Relaxed structures: BaMgGa3

The outermost plane of Ga on both faces of a (100) film of BaMgGa3 was replaced by Al, In or Sn. The film has 30 atoms in its cell. They relaxed, at the in-plane lattice that an earlier step gave it.

A (100) film of BaMgGa3, about 14 Å thick, relaxed in PBEsol:
30
Lattice="4.5025 0 0 0 11.3503 0 0 0 24.2564" pbc="T T F"
Ba 2.251 5.38 6.332
Mg 0 8.642 6.268
Ga 2.251 10.185 6.425
Ga 2.251 1.42 6.477
Ga 0 2.733 6.613
Ga 0 7.006 8.458
Ga 2.251 8.594 8.638
Ga 0 4.384 8.679
Mg 2.251 2.815 8.849
Ba 0 11.332 8.772
Ba 2.251 5.681 10.928
Mg 0 8.48 10.873
Ga 0 2.837 11.03
Ga 2.251 10.034 11.042
Ga 2.251 1.28 11.102
Ga 0 4.359 13.215
Ga 0 6.956 13.154
Ga 2.251 8.512 13.226
Ba 0 0.005 13.328
Mg 2.251 2.805 13.383
Mg 0 8.49 15.407
Ba 2.251 5.657 15.485
Ga 0 2.919 15.619
Ga 2.251 10.06 15.577
Ga 2.251 1.33 15.798
Ga 2.251 8.408 17.644
Ga 0 4.51 17.831
Ga 0 7.095 17.779
Ba 0 11.056 17.924
Mg 2.251 2.967 17.989

A (100) film of BaMgGa3, about 14 Å thick, relaxed in r2SCAN:
30
Lattice="4.5025 0 0 0 11.3503 0 0 0 24.2564" pbc="T T F"
Ba 2.251 5.38 6.209
Mg 0 8.646 6.205
Ga 2.251 1.409 6.426
Ga 2.251 10.173 6.35
Ga 0 2.725 6.548
Ga 0 7.016 8.406
Ga 0 4.386 8.607
Ga 2.251 8.584 8.588
Ba 0 11.325 8.738
Mg 2.251 2.818 8.798
Ba 2.251 5.677 10.906
Mg 0 8.479 10.857
Ga 0 2.845 11.022
Ga 2.251 10.035 11.034
Ga 2.251 1.305 11.087
Ga 0 4.36 13.222
Ga 0 6.981 13.169
Ga 2.251 8.52 13.234
Ba 0 0.001 13.351
Mg 2.251 2.804 13.4
Ba 2.251 5.65 15.518
Mg 0 8.493 15.458
Ga 2.251 10.061 15.649
Ga 0 2.909 15.669
Ga 2.251 1.341 15.851
Ga 2.251 8.4 17.708
Ga 0 7.084 17.83
Ga 0 4.498 17.906
Ba 0 11.055 18.047
Mg 2.251 2.971 18.052

A (100) film of BaMgGa3, about 14 Å thick, with Al for the outermost Ga, relaxed in PBEsol:
30
Lattice="4.5025 0 0 0 11.3503 0 0 0 24.7237" pbc="T T F"
Mg 0 8.513 6.509
Al 2.251 1.422 6.601
Ba 2.251 5.465 6.56
Al 2.251 10.115 6.612
Al 0 2.772 6.897
Ga 0 7.005 8.758
Ga 0 4.421 8.928
Ga 2.251 8.585 8.876
Mg 2.251 2.82 9.045
Ba 0 11.313 9.002
Mg 0 8.492 11.139
Ga 0 2.846 11.247
Ba 2.251 5.697 11.176
Ga 2.251 1.291 11.311
Ga 2.251 10.045 11.276
Ga 0 4.37 13.447
Ga 0 6.966 13.413
Ba 0 0.021 13.548
Ga 2.251 8.522 13.477
Mg 2.251 2.817 13.585
Ba 2.251 5.638 15.722
Mg 0 8.495 15.679
Ga 0 2.91 15.848
Ga 2.251 10.096 15.796
Ga 2.251 1.33 15.966
Al 2.251 8.447 17.827
Al 0 4.44 18.111
Al 0 7.097 18.123
Mg 2.251 2.838 18.215
Ba 0 11.14 18.164

A (100) film of BaMgGa3, about 14 Å thick, with Al for the outermost Ga, relaxed in r2SCAN:
30
Lattice="4.5025 0 0 0 11.3503 0 0 0 24.7237" pbc="T T F"
Ba 2.251 5.469 6.435
Al 2.251 1.418 6.531
Mg 0 8.52 6.472
Al 2.251 10.111 6.519
Al 0 2.762 6.832
Ga 0 7.006 8.711
Ga 2.251 8.577 8.809
Ga 0 4.418 8.851
Mg 2.251 2.818 8.986
Ba 0 11.308 8.971
Mg 0 8.49 11.119
Ga 0 2.855 11.241
Ba 2.251 5.688 11.153
Ga 2.251 1.318 11.298
Ga 2.251 10.047 11.268
Ga 0 6.993 13.426
Ga 0 4.372 13.456
Ga 2.251 8.53 13.483
Ba 0 0.013 13.571
Mg 2.251 2.815 13.605
Mg 0 8.493 15.738
Ba 2.251 5.632 15.752
Ga 0 2.902 15.915
Ga 2.251 10.093 15.873
Ga 2.251 1.33 16.012
Al 2.251 8.437 17.892
Al 0 4.436 18.204
Al 0 7.093 18.192
Mg 2.251 2.844 18.252
Ba 0 11.144 18.289

A (100) film of BaMgGa3, about 14 Å thick, with In for the outermost Ga, relaxed in PBEsol:
30
Lattice="4.5025 0 0 0 11.3503 0 0 0 24.7237" pbc="T T F"
In 2.251 9.919 6.291
In 2.251 1.36 6.407
In 0 3.024 6.627
Ba 2.251 5.632 6.58
Mg 0 8.37 6.618
Ga 0 6.997 8.903
Ba 0 11.287 8.945
Mg 2.251 2.855 8.968
Ga 0 4.44 8.995
Ga 2.251 8.545 8.964
Ga 2.251 1.296 11.21
Ba 2.251 5.683 11.222
Mg 0 8.497 11.222
Ga 2.251 10.055 11.24
Ga 0 2.845 11.253
Ba 0 0.008 13.502
Mg 2.251 2.822 13.502
Ga 0 4.379 13.484
Ga 0 6.971 13.514
Ga 2.251 8.52 13.471
Ga 2.251 10.115 15.729
Ga 2.251 1.321 15.821
Ga 0 2.87 15.76
Ba 2.251 5.612 15.778
Mg 0 8.53 15.756
Mg 2.251 2.694 18.106
In 2.251 8.699 18.096
Ba 0 11.307 18.144
In 0 7.035 18.317
In 0 4.243 18.433

A (100) film of BaMgGa3, about 14 Å thick, with In for the outermost Ga, relaxed in r2SCAN:
30
Lattice="4.5025 0 0 0 11.3503 0 0 0 24.7237" pbc="T T F"
In 2.251 9.894 6.122
In 2.251 1.343 6.327
Ba 2.251 5.654 6.446
In 0 3.019 6.546
Mg 0 8.404 6.655
Mg 2.251 2.859 8.901
Ga 0 4.429 8.923
Ga 0 6.982 8.885
Ga 2.251 8.536 8.926
Ba 0 11.294 8.904
Ga 2.251 1.324 11.189
Ga 0 2.852 11.247
Ba 2.251 5.664 11.207
Mg 0 8.492 11.204
Ga 2.251 10.057 11.217
Mg 2.251 2.817 13.519
Ga 0 4.381 13.507
Ga 0 6.999 13.535
Ga 2.251 8.527 13.476
Ba 0 11.339 13.516
Ga 2.251 1.307 15.838
Ga 0 2.861 15.798
Ba 2.251 5.619 15.82
Mg 0 8.534 15.823
Ga 2.251 10.104 15.801
Mg 2.251 2.729 18.069
In 2.251 8.694 18.178
Ba 0 11.329 18.278
In 0 7.018 18.396
In 0 4.219 18.602

A (100) film of BaMgGa3, about 14 Å thick, with Sn for the outermost Ga, relaxed in PBEsol:
30
Lattice="4.5025 0 0 0 11.3503 0 0 0 24.7237" pbc="T T F"
Sn 2.251 1.369 5.935
Mg 0 8.42 6.542
Sn 2.251 9.919 6.604
Sn 0 3.02 6.694
Ba 2.251 5.635 6.666
Ga 0 6.987 8.846
Mg 2.251 2.804 8.883
Ba 0 11.315 8.933
Ga 0 4.423 9.12
Ga 2.251 8.496 9.102
Ga 2.251 1.323 11.176
Ba 2.251 5.66 11.248
Mg 0 8.503 11.221
Ga 2.251 10.084 11.236
Ga 0 2.845 11.269
Mg 2.251 2.828 13.503
Ga 0 4.409 13.488
Ga 0 6.998 13.547
Ga 2.251 8.52 13.454
Ba 0 11.335 13.475
Ga 0 2.821 15.622
Ga 2.251 10.098 15.604
Ba 2.251 5.64 15.791
Mg 0 8.479 15.841
Ga 2.251 1.311 15.877
Sn 2.251 8.695 18.029
Sn 0 4.244 18.119
Ba 0 11.31 18.057
Mg 2.251 2.745 18.181
Sn 0 7.044 18.789

A (100) film of BaMgGa3, about 14 Å thick, with Sn for the outermost Ga, relaxed in r2SCAN:
30
Lattice="4.5025 0 0 0 11.3503 0 0 0 24.7237" pbc="T T F"
Sn 2.251 1.367 5.803
Ba 2.251 5.631 6.541
Sn 2.251 9.917 6.501
Sn 0 2.99 6.639
Mg 0 8.447 6.552
Mg 2.251 2.812 8.839
Ga 0 6.976 8.813
Ba 0 11.324 8.885
Ga 0 4.407 9.065
Ga 2.251 8.504 9.057
Ga 2.251 1.341 11.157
Ba 2.251 5.654 11.238
Mg 0 8.5 11.201
Ga 2.251 10.081 11.211
Ga 0 2.853 11.262
Mg 2.251 2.825 13.522
Ga 0 4.406 13.512
Ga 2.251 8.528 13.462
Ba 0 11.329 13.486
Ga 0 7.016 13.567
Ga 0 2.829 15.667
Ga 2.251 10.082 15.659
Ba 2.251 5.648 15.838
Ga 2.251 1.3 15.911
Mg 0 8.487 15.885
Sn 2.251 8.665 18.084
Mg 2.251 2.772 18.172
Sn 0 4.242 18.223
Ba 0 11.306 18.182
Sn 0 7.042 18.921
